Relaxed structures: PbLaAgSeTe2

In PbLaAgSeTe2, every Ag atom was replaced by Li, Na, K or Au. Each began in the structure of PbLaAgSeTe2, and the atoms and the lattice relaxed within its symmetry.

PbLaAgSeTe2 (Cmcm), relaxed in r2SCAN:
{"group": "Cmcm", "cell": {"a": 4.457, "b": 14.658, "c": 11.177}, "sites": [["Ag", "4c", 0, 0.479, 0.75], ["La", "4a", 0, 0, 0], ["Pb", "4c", 0, 0.2551, 0.25], ["Se", "4c", 0, 0.0848, 0.75], ["Te", "8f", 0, 0.3489, 0.5667]]}

PbLaLiSeTe2 (Cmcm), unstable to distortion according to a learned potential, relaxed in PBEsol:
{"group": "Cmcm", "cell": {"a": 4.431, "b": 14.048, "c": 11.129}, "sites": [["La", "4a", 0, 0, 0], ["Li", "4c", 0, 0.4855, 0.75], ["Pb", "4c", 0, 0.2551, 0.25], ["Se", "4c", 0, 0.0785, 0.75], ["Te", "8f", 0, 0.3495, 0.5716]]}

PbLaNaSeTe2 (Cmcm), unstable to distortion according to a learned potential, relaxed in r2SCAN:
{"group": "Cmcm", "cell": {"a": 4.663, "b": 14.525, "c": 11.255}, "sites": [["La", "4a", 0, 0, 0], ["Na", "4c", 0, 0.4922, 0.75], ["Pb", "4c", 0, 0.2569, 0.25], ["Se", "4c", 0, 0.0924, 0.75], ["Te", "8f", 0, 0.3525, 0.5594]]}

PbLaKSeTe2 (Cmcm), unstable to distortion according to a learned potential, relaxed in PBEsol:
{"group": "Cmcm", "cell": {"a": 5.123, "b": 14.848, "c": 11.366}, "sites": [["K", "4c", 0, 0.2539, 0.75], ["La", "4a", 0, 0, 0], ["Pb", "4c", 0, 0.4902, 0.25], ["Se", "4c", 0, 0.0773, 0.25], ["Te", "8f", 0, 0.3625, 0.0427]]}

PbLaAuSeTe2 (Cmcm), unstable to distortion according to a learned potential, relaxed in r2SCAN:
{"group": "Cmcm", "cell": {"a": 4.388, "b": 14.806, "c": 11.078}, "sites": [["Au", "4c", 0, 0.4743, 0.75], ["La", "4a", 0, 0, 0], ["Pb", "4c", 0, 0.2549, 0.25], ["Se", "4c", 0, 0.0838, 0.75], ["Te", "8f", 0, 0.347, 0.5673]]}

PbLaKSeTe2 (Cmcm), held on the lattice of PbLaAgSeTe2, relaxed in r2SCAN:
{"group": "Cmcm", "cell": {"a": 4.457, "b": 14.656, "c": 11.178}, "sites": [["K", "4c", 0, 0.4686, 0.75], ["La", "4a", 0, 0, 0], ["Pb", "4c", 0, 0.2701, 0.25], ["Se", "4c", 0, 0.0988, 0.75], ["Te", "8f", 0, 0.3471, 0.5277]]}

PbLaKSeTe2 (Cmcm), held on the lattice of PbLaAgSeTe2, relaxed in PBEsol:
{"group": "Cmcm", "cell": {"a": 4.371, "b": 14.463, "c": 10.932}, "sites": [["K", "4c", 0, 0.4736, 0.75], ["La", "4a", 0, 0, 0], ["Pb", "4c", 0, 0.2598, 0.25], ["Se", "4c", 0, 0.1044, 0.75], ["Te", "8f", 0, 0.3448, 0.5296]]}
